Relaxed structures: Cd2As3I

The amount of Se in Cd2As3I was varied, by putting it in place of one I atom in cells of 36 and 24 atoms. In each cell the atoms and the lattice relaxed.

Cd2As3I (C2/c), relaxed in LDA (CP2K):
{"group": "C2/c", "cell": {"a": 8.364, "b": 9.535, "c": 7.882, "beta": 101.09}, "sites": [["As", "4e", 0, 0.2889, 0.75], ["As", "8f", 0.1268, 0.4523, 0.9737], ["Cd", "8f", 0.2466, 0.3554, 0.2961], ["I", "4e", 0, 0.1263, 0.25]]}

Se substituting for I in Cd2As3I (C2/c), 16.7% Se, relaxed in r2SCAN (VASP) (doubtful: the cells may differ in a second way, such as a distortion that only some of them made, so their differences needn't come from the stated change):
36
Lattice="0.0202 -0.0858 9.6794 6.3268 8.2585 -0.0599 -8.818 4.1802 4.7833" pbc="T T T"
Se 3.43 6.365 1.129
Cd 5.911 7.855 1.221
Cd -0.153 3.985 1.477
As -0.918 6.164 2.767
Cd 3.199 4.445 3.014
Cd 2.994 8.042 3.212
Cd -4.918 4.214 3.361
I -0.188 1.853 3.556
As -2.499 5.131 4.313
As 0.652 7.172 4.337
As 1.567 5.063 5.121
As 4.615 7.125 5.246
As -6.567 5.121 5.281
As -3.354 7.175 5.282
Cd -0.784 4.01 6.049
I -4.045 2.078 6.089
Cd -0.96 8.114 6.24
As 3.047 6.077 6.787
As -4.986 6.203 6.82
As -0.035 2.004 7.637
As -1.692 10.267 7.591
Cd 2.29 8.168 8.221
Cd -4.168 4.137 8.298
I -0.917 6.02 8.376
As -1.674 1.004 9.123
As -3.29 9.245 9.116
As -6.494 3.039 9.241
As 1.501 2.957 9.285
As -2.532 3.013 10.145
As 0.688 9.214 10.065
I -4.882 6.224 10.903
Cd -1.683 8.115 10.927
Cd -8.167 4.009 11.077
As -4.083 1.962 11.711
I -1.757 10.175 13.186
Cd -4.971 8.346 13.251

Se substituting for I in Cd2As3I (C2/c), 16.7% Se, relaxed in PBEsol (VASP) (doubtful: the cells may differ in a second way, such as a distortion that only some of them made, so their differences needn't come from the stated change):
36
Lattice="0.0035 -0.1172 9.5937 6.1935 8.0851 -0.0983 -8.7403 4.1527 4.7422" pbc="T T T"
Se 3.315 6.25 1.057
Cd 5.783 7.697 1.164
Cd -0.102 3.911 1.504
As -0.947 6.07 2.713
Cd 3.055 4.352 2.92
Cd 2.952 7.906 3.169
Cd -4.963 4.185 3.261
I -0.187 1.771 3.523
As -2.543 5.014 4.232
As 0.621 7.071 4.299
As 1.476 4.913 5.037
As -6.561 5.018 5.206
As 4.531 6.995 5.175
As -3.34 7.069 5.242
I -3.992 2.105 6.024
Cd -0.873 3.886 5.954
Cd -0.955 7.942 6.222
As 2.955 5.933 6.708
As -4.991 6.1 6.769
As -1.739 10.1 7.473
As -0.058 1.951 7.55
Cd 2.136 8.039 8.029
Cd -4.086 4.114 8.258
I -1.004 5.84 8.29
As -1.702 0.945 9.036
As -3.361 9.066 8.976
As 1.48 2.901 9.203
As -6.411 3.029 9.186
As 0.574 8.98 9.922
As -2.501 2.974 10.084
I -4.856 6.178 10.789
Cd -1.803 7.92 10.779
Cd -8.042 3.931 11.046
As -4.073 1.906 11.624
I -1.833 9.921 13.045
Cd -4.928 8.264 13.166

Se substituting for I in Cd2As3I (C2/c), 16.7% Se, relaxed in LDA (CP2K) (doubtful: the cells may differ in a second way, such as a distortion that only some of them made, so their differences needn't come from the stated change):
36
Lattice="-0.0008 -0.1116 9.5478 6.1137 8.0178 -0.0965 -8.6555 4.1397 4.7256" pbc="T T T"
Se 3.236 6.202 1.067
Cd 5.701 7.616 1.142
Cd -0.086 3.908 1.484
As -0.945 6.03 2.701
Cd 2.997 4.305 2.917
Cd 2.917 7.869 3.171
Cd -4.929 4.145 3.267
I -0.175 1.76 3.504
As -2.534 4.985 4.214
As 0.61 7.023 4.283
As 1.443 4.872 5.019
As -6.509 4.991 5.19
As 4.476 6.943 5.152
As -3.311 7.029 5.228
Cd -0.886 3.836 5.913
I -3.955 2.102 6
Cd -0.949 7.912 6.181
As 2.911 5.891 6.684
As -4.953 6.069 6.749
As -1.743 10.036 7.436
As -0.064 1.937 7.512
Cd 2.082 7.96 8.012
Cd -4.039 4.118 8.239
I -0.997 5.801 8.25
As -3.353 9.009 8.935
As -1.699 0.943 8.994
As -6.345 3.028 9.141
As 1.467 2.884 9.155
As 0.54 8.921 9.88
As -2.473 2.965 10.042
I -4.83 6.154 10.745
Cd -1.811 7.844 10.708
Cd -7.956 3.938 10.985
As -4.039 1.907 11.576
I -1.834 9.85 12.983
Cd -4.878 8.241 13.121

Se substituting for I in Cd2As3I (C2/c), 25% Se, relaxed in r2SCAN (VASP):
24
Lattice="-1.6764 8.3141 0 -7.1082 -4.0752 -4.8363 -7.1082 -4.0752 4.8363" pbc="T T T"
Cd -7.239 0.028 -3.425
Cd -8.876 4.143 -3.443
As -8.028 2.109 -1.987
Cd -10.399 -4.376 -1.703
Cd -11.977 0.363 -1.703
Cd -4.05 -0.101 -1.282
Cd -4.11 4.239 -1.282
I -7.176 -2.049 -1.226
As -12.752 -5.119 -0.444
As -1.695 1.009 -0.417
As -9.624 1.106 -0.444
As -6.465 3.128 -0.417
As -13.57 1.106 0.415
As -10.483 3.196 0.415
As -5.64 1.069 0.529
As -2.52 3.069 0.529
Se -4.918 6.226 1.154
I -11.188 -2.006 1.348
Cd -8.029 0.034 1.411
Cd -8.068 4.234 1.394
As -12.026 2.151 1.998
As -4.08 2.069 2.121
As -7.24 -2.046 2.849
I -8.092 2.111 3.61

Se substituting for I in Cd2As3I (C2/c), 25% Se, relaxed in PBEsol (VASP):
24
Lattice="-1.7465 8.1747 0 -6.9485 -3.9148 -4.8096 -6.9485 -3.9148 4.8096" pbc="T T T"
Cd -7.051 0.123 -3.389
Cd -8.902 4.109 -3.418
As -7.928 2.155 -1.985
Cd -10.123 -4.156 -1.685
Cd -11.853 0.48 -1.685
Cd -4.085 -0.079 -1.298
Cd -3.994 4.233 -1.298
I -7.052 -1.938 -1.227
As -12.445 -4.855 -0.426
As -1.73 0.967 -0.432
As -9.531 1.179 -0.426
As -6.349 3.187 -0.432
As -13.413 1.181 0.42
As -10.31 3.317 0.42
As -5.604 1.091 0.525
As -2.475 3.063 0.525
Se -4.913 6.164 1.133
I -10.988 -1.838 1.339
Cd -7.977 0.116 1.42
Cd -7.872 4.304 1.391
As -11.861 2.249 1.993
As -4.039 2.077 2.129
As -7.099 -1.917 2.825
I -7.975 2.177 3.583

Se substituting for I in Cd2As3I (C2/c), 25% Se, relaxed in LDA (CP2K):
24
Lattice="-1.7438 8.1194 0 -6.8703 -3.8742 -4.785 -6.8703 -3.8742 4.785" pbc="T T T"
Cd -6.971 0.16 -3.395
Cd -8.84 4.073 -3.414
As -7.853 2.154 -1.979
Cd -10.001 -4.09 -1.658
Cd -11.744 0.48 -1.658
Cd -4.056 -0.088 -1.282
Cd -3.948 4.226 -1.282
I -6.98 -1.908 -1.225
As -12.301 -4.799 -0.424
As -1.723 0.962 -0.434
As -9.444 1.189 -0.424
As -6.281 3.176 -0.434
As -13.289 1.19 0.423
As -10.2 3.319 0.423
As -5.553 1.091 0.524
As -2.451 3.048 0.524
Se -4.874 6.129 1.151
I -10.872 -1.805 1.321
Cd -7.903 0.104 1.39
Cd -7.779 4.31 1.371
As -11.744 2.255 1.988
As -4.002 2.069 2.125
As -7.021 -1.89 2.806
I -7.895 2.172 3.56
